Monoclinic Ta10PdPt from first principles

Ta10PdPt was derived from Ta5Pd (Cmmm) by replacing 50% of the Pd by Pt in an ordered pattern.

Method
r2SCAN: meta-GGA DFT (our DFT code), gave the structure
HSE06: hybrid DFT (our DFT code), relaxed for itself
PBEsol: plane-wave DFT (our DFT code), relaxed for itself

Computing times, on virtual CPUs of a shared AMD EPYC server
Method | k-points | One run
r2SCAN (our DFT code) | 6×6×5 | 2.1 min on 1 CPU
PBEsol (our DFT code) | 6×6×5 | 81 s on 1 CPU
OFR2 (VASP) | 6×6×5 | not given
rSCAN (VASP) | 6×6×5 | not given
HSE06 (our DFT code) | 6×6×5 | 1.7 min on 8 CPUs
One run is the wall time to compute the 12-atom cell from scratch, at fixed geometry with those k-points, plus any analysis of its bands, orbitals and charges, which differs between methods.

HSE06 tends to make a metal's bands too wide and its moments too large, so a GGA is often nearer to measurement. The density of states is a broadened average over interpolated bands, and can be 20% or more from the value at the Fermi level itself.

Properties
Formation energy (eV/atom): r2SCAN gives −0.164, HSE06 gives −0.197, PBEsol gives −0.165
Volume per atom (Å³): r2SCAN gives 17.38, HSE06 gives 17.40, PBEsol gives 17.06
Bulk modulus (GPa): PBEsol gives 220
Density of states within 0.4 eV of E_F (states/eV per atom): r2SCAN gives 0.82, HSE06 gives 0.67, PBEsol gives 0.86
Shear modulus (GPa): PBEsol gives 73
Debye temperature from elasticity (K): PBEsol gives 269

It has no band gap in r2SCAN, and the states at the Fermi level are mainly Ta d. It has none in HSE06 either.

Stability
At 0 K, r2SCAN finds it unstable, with imaginary vibration at the zone centre (down to 45i cm⁻¹).

Structure
The crystal is monoclinic (C2/m). Its primitive cell in extended XYZ format, in Å:
12
Lattice="4.6359 -0.0001 3.3311 -4.6359 0.0001 3.3311 2.3181 -6.7528 0" pbc="T T T"
Pt 2.318 0 1.666
Pd -2.318 0 1.666
Ta 0 0 0
Ta 0 0 3.331
Ta -2.319 -2.257 3.331
Ta 2.317 -2.257 3.332
Ta 0.001 -4.495 3.331
Ta 4.637 -4.495 3.332
Ta 2.318 -4.53 1.666
Ta 2.319 -4.53 4.997
Ta 0 -2.223 4.997
Ta -0.001 -2.223 1.666